Relaxed structures: CuInS2

In CuInS2, one Cu atom in 8 was replaced by Ga, Sb or Te. All runs used one cell of 32 atoms, in which the atoms and the lattice relaxed.

Ga substituting for Cu in CuInS2 (I-42d), 1 in 8, relaxed in r2SCAN:
{"group": "I-4", "cell": {"a": 7.914, "c": 22.298}, "sites": [["Cu", "2a", 0, 0, 0], ["Cu", "2c", 0, 0.5, 0.25], ["Cu", "2d", 0, 0.5, 0.75], ["Cu", "8g", 0.2468, 0.7471, 0.1254], ["Ga", "2b", 0, 0, 0.5], ["In", "4e", 0, 0, 0.249], ["In", "4f", 0, 0.5, 0.0035], ["In", "8g", 0.2421, 0.2501, 0.1284], ["S", "8g", 0.0127, 0.7668, 0.5643], ["S", "8g", 0.0141, 0.7707, 0.0638], ["S", "8g", 0.0158, 0.2647, 0.3113], ["S", "8g", 0.0169, 0.2671, 0.8125]]}

Ga substituting for Cu in CuInS2 (I-42d), 1 in 8, relaxed in PBEsol:
{"group": "I-4", "cell": {"a": 7.849, "c": 22.175}, "sites": [["Cu", "2a", 0, 0, 0], ["Cu", "2c", 0, 0.5, 0.25], ["Cu", "2d", 0, 0.5, 0.75], ["Cu", "8g", 0.2476, 0.2524, 0.3747], ["Ga", "2b", 0, 0, 0.5], ["In", "4e", 0, 0, 0.2494], ["In", "4f", 0, 0.5, 0.0046], ["In", "8g", 0.2418, 0.2494, 0.1287], ["S", "8g", 0.0146, 0.7635, 0.5648], ["S", "8g", 0.0164, 0.7732, 0.0637], ["S", "8g", 0.0184, 0.2672, 0.3115], ["S", "8g", 0.0196, 0.2688, 0.8122]]}

Ga substituting for Cu in CuInS2 (I-42d), 1 in 8, relaxed in r2SCAN+D3(BJ):
{"group": "I-4", "cell": {"a": 7.874, "c": 22.171}, "sites": [["Cu", "2a", 0, 0, 0], ["Cu", "2c", 0, 0.5, 0.25], ["Cu", "2d", 0, 0.5, 0.75], ["Cu", "8g", 0.247, 0.2527, 0.3747], ["Ga", "2b", 0, 0, 0.5], ["In", "4e", 0, 0, 0.2489], ["In", "4f", 0, 0.5, 0.0035], ["In", "8g", 0.2421, 0.2501, 0.1285], ["S", "8g", 0.0129, 0.7666, 0.5644], ["S", "8g", 0.0144, 0.771, 0.0637], ["S", "8g", 0.0163, 0.2649, 0.3113], ["S", "8g", 0.0175, 0.2675, 0.8125]]}

Sb substituting for Cu in CuInS2 (I-42d), 1 in 8, relaxed in r2SCAN:
32
Lattice="5.581 -5.5431 -0.1507 5.5342 5.4968 -0.1073 -0.2864 5.5641 11.4661" pbc="T T T"
In 8.485 -2.634 -0.208
Cu 5.659 0.002 -0.062
S 10.009 1.078 0.549
S 7.069 -1.233 1.244
S 4.32 1.349 1.32
S 6.861 3.985 1.298
In 2.701 0.105 2.743
Cu 5.461 2.75 2.75
Sb 4.728 -3.039 2.836
In 8.465 0.203 2.817
S 6.689 1.469 4.225
S 4.042 3.872 4.219
S 1.176 1.505 4.294
S 3.555 -1.19 4.688
Cu 7.871 2.686 5.744
Cu 2.567 2.833 5.69
In 5.359 5.385 5.662
In 5.326 0.153 5.774
S 3.815 6.864 6.977
S 1.326 4.18 7.128
S 3.756 1.486 7.193
S 6.834 4.123 7.193
In 5.332 8.232 8.381
Cu 2.618 5.582 8.478
Cu 8.122 5.552 8.486
In 5.295 2.798 8.643
S 9.622 4.238 9.669
S 6.923 1.301 9.791
S 6.668 6.744 9.848
S 3.943 4.409 9.968
Cu 0.131 5.355 11.195
In 2.561 2.801 11.262

Sb substituting for Cu in CuInS2 (I-42d), 1 in 8, relaxed in PBEsol:
32
Lattice="5.5375 -5.4908 -0.157 5.5009 5.4543 -0.0911 -0.2716 5.5399 11.3673" pbc="T T T"
Cu 5.622 -0.01 -0.046
S 9.926 1.036 0.552
S 6.976 -1.257 1.266
S 4.327 1.344 1.304
S 6.79 3.961 1.311
In 2.688 0.122 2.714
Cu 5.422 2.74 2.728
Sb 4.696 -2.952 2.8
In 8.424 0.222 2.77
S 6.661 1.5 4.18
S 4.026 3.836 4.179
S 1.198 1.545 4.265
S 3.548 -1.185 4.652
Cu 2.563 2.828 5.634
In 5.327 5.378 5.601
In 5.312 0.181 5.73
Cu 7.822 2.691 5.699
S 3.772 6.828 6.928
S 3.708 1.488 7.126
S 6.807 4.116 7.133
S 1.362 4.159 7.075
In 5.31 8.175 8.321
Cu 2.615 5.547 8.414
Cu 8.066 5.525 8.421
In 5.254 2.795 8.568
S 9.568 4.252 9.588
S 6.882 1.29 9.7
S 6.632 6.676 9.785
S 3.926 4.415 9.898
Cu 0.145 5.32 11.098
In 2.543 2.798 11.172
In 8.144 2.932 11.158

Sb substituting for Cu in CuInS2 (I-42d), 1 in 8, relaxed in r2SCAN+D3(BJ):
32
Lattice="5.5457 -5.4939 -0.1648 5.5052 5.4537 -0.1045 -0.2943 5.5351 11.4283" pbc="T T T"
Cu 5.626 -0.007 -0.055
S 9.971 1.055 0.548
S 7.022 -1.242 1.246
S 4.304 1.338 1.31
S 6.831 3.944 1.302
In 2.676 0.128 2.728
Cu 5.427 2.742 2.732
Sb 4.671 -2.966 2.805
In 8.414 0.219 2.787
S 6.641 1.458 4.198
S 4.02 3.85 4.196
S 1.149 1.532 4.261
S 3.51 -1.162 4.677
In 5.334 5.359 5.629
Cu 7.804 2.669 5.718
Cu 2.536 2.83 5.651
In 5.284 0.168 5.755
S 3.789 6.816 6.946
S 1.318 4.154 7.107
S 3.715 1.496 7.159
S 6.79 4.103 7.167
Cu 2.6 5.549 8.444
In 5.298 8.167 8.352
Cu 8.071 5.523 8.452
In 5.249 2.792 8.611
S 9.573 4.226 9.622
S 6.883 1.308 9.742
S 6.623 6.687 9.821
S 3.909 4.391 9.939
In 2.54 2.782 11.224
In 8.147 2.934 11.204
Cu 0.147 5.315 11.156

Te substituting for Cu in CuInS2 (I-42d), 1 in 8, relaxed in r2SCAN:
32
Lattice="5.4986 -5.6174 0.0122 5.5422 5.661 -0.0913 -0.0622 5.5287 11.2375" pbc="T T T"
In 8.299 2.792 -0.057
S 6.991 -1.114 0.968
S 9.843 1.317 1.219
S 4.283 1.485 1.316
S 6.75 4.18 1.318
In 2.821 -0.087 2.737
In 8.358 0.025 2.745
Cu 5.53 2.82 2.747
Te 5.249 -1.726 2.929
S 1.415 1.345 4.246
S 6.853 1.516 4.152
S 4.102 3.998 4.155
S 9.119 4.134 4.795
Cu 2.745 2.67 5.549
In 5.592 5.472 5.537
In 5.503 -0.055 5.622
Cu 8.041 2.461 5.849
S 1.552 4.126 6.934
S 3.947 1.347 7.032
S 4.023 6.807 7.014
S 6.925 4.072 7.132
In 5.54 8.4 8.206
Cu 8.258 5.585 8.306
Cu 2.713 5.488 8.412
In 5.376 2.72 8.515
S 9.666 4.298 9.632
S 6.877 6.88 9.649
S 6.831 1.135 9.802
S 4.031 4.284 9.894
Cu 5.428 5.761 11.038
In 2.823 8.332 11.017
Cu 5.506 11.092 11.092

Te substituting for Cu in CuInS2 (I-42d), 1 in 8, relaxed in PBEsol:
32
Lattice="5.4604 -5.5666 0.0135 5.4987 5.6049 -0.1059 -0.0784 5.4597 11.1339" pbc="T T T"
In 8.247 2.774 -0.058
S 6.953 -1.096 0.93
S 9.809 1.329 1.233
S 4.274 1.445 1.311
S 6.661 4.134 1.294
In 2.771 -0.086 2.726
In 8.305 0.016 2.73
Cu 5.482 2.787 2.716
Te 5.243 -1.717 2.858
S 6.79 1.512 4.101
S 4.064 3.915 4.12
S 1.352 1.374 4.195
S 9.013 4.06 4.694
In 5.446 -0.085 5.542
Cu 2.711 2.631 5.494
In 5.54 5.411 5.486
Cu 7.965 2.414 5.793
S 1.549 4.073 6.859
S 3.881 1.309 6.951
S 3.955 6.727 6.954
S 6.893 4.015 7.059
In 5.487 8.317 8.123
Cu 8.187 5.521 8.217
Cu 2.671 5.415 8.331
In 5.324 2.672 8.427
S 9.582 4.276 9.541
S 6.817 6.781 9.552
S 6.762 1.074 9.711
S 3.99 4.251 9.796
Cu 5.378 5.686 10.926
In 2.811 8.217 10.896
Cu 5.449 10.987 10.991

Te substituting for Cu in CuInS2 (I-42d), 1 in 8, relaxed in r2SCAN+D3(BJ):
32
Lattice="5.4636 -5.5898 0.011 5.5082 5.6343 -0.0995 -0.0712 5.4946 11.1649" pbc="T T T"
In 8.254 2.777 -0.057
S 6.954 -1.103 0.953
S 9.805 1.322 1.218
S 4.254 1.477 1.309
S 6.702 4.157 1.304
In 2.792 -0.081 2.72
In 8.316 0.03 2.726
Cu 5.494 2.808 2.727
Te 5.224 -1.713 2.904
S 6.809 1.511 4.115
S 4.069 3.967 4.128
S 1.374 1.346 4.206
S 9.04 4.104 4.745
Cu 2.716 2.648 5.503
In 5.556 5.436 5.498
In 5.463 -0.063 5.567
Cu 7.983 2.436 5.815
S 1.541 4.102 6.881
S 3.91 1.329 6.973
S 3.994 6.764 6.969
S 6.878 4.042 7.088
In 5.504 8.36 8.141
Cu 8.202 5.556 8.241
Cu 2.685 5.455 8.357
In 5.324 2.699 8.457
S 9.6 4.279 9.562
S 6.83 6.84 9.58
S 6.775 1.119 9.735
S 3.995 4.26 9.834
In 2.801 8.284 10.934
Cu 5.385 5.734 10.961
Cu 5.47 11.033 11.015
